Relaxed structures: Hf3Ti2N5

In Hf3Ti2N5, one Hf atom in 15 (site 2 of 2) was replaced by Sn, Ta or Pb. All runs used one cell of 50 atoms, in which the atoms and the lattice relaxed.

Hf3Ti2N5 (I4/mmm), relaxed in r2SCAN:
{"group": "I4/mmm", "cell": {"a": 3.131, "c": 22.209}, "sites": [["Hf", "2a", 0, 0, 0], ["Hf", "4e", 0, 0, 0.1957], ["N", "2b", 0, 0, 0.5], ["N", "4e", 0, 0, 0.0986], ["N", "4e", 0, 0, 0.3005], ["Ti", "4e", 0, 0, 0.4005]]}

Sn substituting for Hf (site 2 of 2) in Hf3Ti2N5 (I4/mmm), 1 in 15, relaxed in r2SCAN:
{"group": "I4", "cell": {"a": 7.014, "c": 22.236}, "sites": [["Hf", "2a", 0, 0, 0.7998], ["Hf", "2a", 0, 0, 0.995], ["Hf", "8c", 0.0992, 0.2954, 0.1041], ["Hf", "8c", 0.1, 0.2999, 0.3004], ["Hf", "8c", 0.1021, 0.3017, 0.4947], ["N", "2a", 0, 0, 0.1], ["N", "2a", 0, 0, 0.2997], ["N", "2a", 0, 0, 0.5013], ["N", "2a", 0, 0, 0.7001], ["N", "2a", 0, 0, 0.8975], ["N", "8c", 0.097, 0.2966, 0.601], ["N", "8c", 0.0988, 0.2985, 0.3983], ["N", "8c", 0.0996, 0.2995, 0.8], ["N", "8c", 0.101, 0.3015, 0.9998], ["N", "8c", 0.1026, 0.3026, 0.2015], ["Sn", "2a", 0, 0, 0.6047], ["Ti", "2a", 0, 0, 0.2013], ["Ti", "2a", 0, 0, 0.3982], ["Ti", "8c", 0.094, 0.2965, 0.8998], ["Ti", "8c", 0.1162, 0.3112, 0.7012]]}

Sn substituting for Hf (site 2 of 2) in Hf3Ti2N5 (I4/mmm), 1 in 15, relaxed in PBEsol:
{"group": "I4", "cell": {"a": 6.978, "c": 22.076}, "sites": [["Hf", "2a", 0, 0, 0.8003], ["Hf", "2a", 0, 0, 0.9958], ["Hf", "8c", 0.0997, 0.2958, 0.1035], ["Hf", "8c", 0.1, 0.3001, 0.3002], ["Hf", "8c", 0.1017, 0.3018, 0.4952], ["N", "2a", 0, 0, 0.1008], ["N", "2a", 0, 0, 0.2998], ["N", "2a", 0, 0, 0.5001], ["N", "2a", 0, 0, 0.7004], ["N", "2a", 0, 0, 0.8982], ["N", "8c", 0.0975, 0.2977, 0.6015], ["N", "8c", 0.0995, 0.2989, 0.3985], ["N", "8c", 0.0997, 0.2995, 0.8001], ["N", "8c", 0.1009, 0.301, 0.999], ["N", "8c", 0.1028, 0.3013, 0.2012], ["Sn", "2a", 0, 0, 0.6044], ["Ti", "2a", 0, 0, 0.2013], ["Ti", "2a", 0, 0, 0.3977], ["Ti", "8c", 0.096, 0.2983, 0.8996], ["Ti", "8c", 0.1119, 0.3105, 0.7016]]}

Ta substituting for Hf (site 2 of 2) in Hf3Ti2N5 (I4/mmm), 1 in 15, relaxed in r2SCAN:
{"group": "I4", "cell": {"a": 6.99, "c": 22.198}, "sites": [["Hf", "2a", 0, 0, 0.8007], ["Hf", "2a", 0, 0, 0.9958], ["Hf", "8c", 0.1001, 0.2994, 0.4958], ["Hf", "8c", 0.1003, 0.3001, 0.2999], ["Hf", "8c", 0.1028, 0.3016, 0.1043], ["N", "2a", 0, 0, 0.1005], ["N", "2a", 0, 0, 0.3], ["N", "2a", 0, 0, 0.5009], ["N", "2a", 0, 0, 0.7029], ["N", "2a", 0, 0, 0.8987], ["N", "8c", 0.099, 0.2999, 0.2012], ["N", "8c", 0.0998, 0.3002, 0.9998], ["N", "8c", 0.1001, 0.3001, 0.7997], ["N", "8c", 0.1003, 0.3007, 0.3986], ["N", "8c", 0.1008, 0.2992, 0.6002], ["Ta", "2a", 0, 0, 0.6074], ["Ti", "2a", 0, 0, 0.2003], ["Ti", "2a", 0, 0, 0.3988], ["Ti", "8c", 0.0957, 0.2941, 0.6993], ["Ti", "8c", 0.1038, 0.3024, 0.8999]]}

Ta substituting for Hf (site 2 of 2) in Hf3Ti2N5 (I4/mmm), 1 in 15, relaxed in PBEsol:
{"group": "I4", "cell": {"a": 6.954, "c": 22.023}, "sites": [["Hf", "2a", 0, 0, 0.7999], ["Hf", "2a", 0, 0, 0.9963], ["Hf", "8c", 0.1001, 0.2995, 0.4965], ["Hf", "8c", 0.1002, 0.3001, 0.3], ["Hf", "8c", 0.1011, 0.3013, 0.1037], ["N", "2a", 0, 0, 0.101], ["N", "2a", 0, 0, 0.3], ["N", "2a", 0, 0, 0.5003], ["N", "2a", 0, 0, 0.7014], ["N", "2a", 0, 0, 0.8986], ["N", "8c", 0.0997, 0.3003, 0.2011], ["N", "8c", 0.0999, 0.3003, 0.9991], ["N", "8c", 0.1001, 0.3001, 0.7998], ["N", "8c", 0.1001, 0.3003, 0.3989], ["N", "8c", 0.1006, 0.2979, 0.601], ["Ta", "2a", 0, 0, 0.6059], ["Ti", "2a", 0, 0, 0.2004], ["Ti", "2a", 0, 0, 0.3991], ["Ti", "8c", 0.0981, 0.297, 0.6998], ["Ti", "8c", 0.1016, 0.3012, 0.8996]]}

Pb substituting for Hf (site 2 of 2) in Hf3Ti2N5 (I4/mmm), 1 in 15, relaxed in r2SCAN:
{"group": "I4", "cell": {"a": 7.052, "c": 22.359}, "sites": [["Hf", "2a", 0, 0, 0.8024], ["Hf", "2a", 0, 0, 0.9958], ["Hf", "8c", 0.1005, 0.3021, 0.4945], ["Hf", "8c", 0.1018, 0.3007, 0.3], ["Hf", "8c", 0.1084, 0.2976, 0.1047], ["N", "2a", 0, 0, 0.101], ["N", "2a", 0, 0, 0.2993], ["N", "2a", 0, 0, 0.4885], ["N", "2a", 0, 0, 0.7075], ["N", "2a", 0, 0, 0.8996], ["N", "8c", 0.0997, 0.3005, 0.8006], ["N", "8c", 0.0999, 0.2997, 0.3982], ["N", "8c", 0.102, 0.3002, 0.9995], ["N", "8c", 0.1027, 0.3021, 0.2015], ["N", "8c", 0.1043, 0.3244, 0.6005], ["Pb", "2a", 0, 0, 0.6043], ["Ti", "2a", 0, 0, 0.2011], ["Ti", "2a", 0, 0, 0.3964], ["Ti", "8c", 0.101, 0.2997, 0.8995], ["Ti", "8c", 0.1102, 0.3103, 0.702]]}

Pb substituting for Hf (site 2 of 2) in Hf3Ti2N5 (I4/mmm), 1 in 15, relaxed in PBEsol:
{"group": "I4", "cell": {"a": 7.013, "c": 22.176}, "sites": [["Hf", "2a", 0, 0, 0.8023], ["Hf", "2a", 0, 0, 0.9965], ["Hf", "8c", 0.1005, 0.3021, 0.495], ["Hf", "8c", 0.1014, 0.3007, 0.2999], ["Hf", "8c", 0.1083, 0.2968, 0.1042], ["N", "2a", 0, 0, 0.1013], ["N", "2a", 0, 0, 0.2992], ["N", "2a", 0, 0, 0.4877], ["N", "2a", 0, 0, 0.7059], ["N", "2a", 0, 0, 0.8997], ["N", "8c", 0.0998, 0.3002, 0.8006], ["N", "8c", 0.1001, 0.3, 0.3984], ["N", "8c", 0.1014, 0.3001, 0.9991], ["N", "8c", 0.1031, 0.3007, 0.2013], ["N", "8c", 0.1034, 0.3229, 0.6021], ["Pb", "2a", 0, 0, 0.6019], ["Ti", "2a", 0, 0, 0.2013], ["Ti", "2a", 0, 0, 0.3959], ["Ti", "8c", 0.1018, 0.3005, 0.8995], ["Ti", "8c", 0.1057, 0.3089, 0.7021]]}
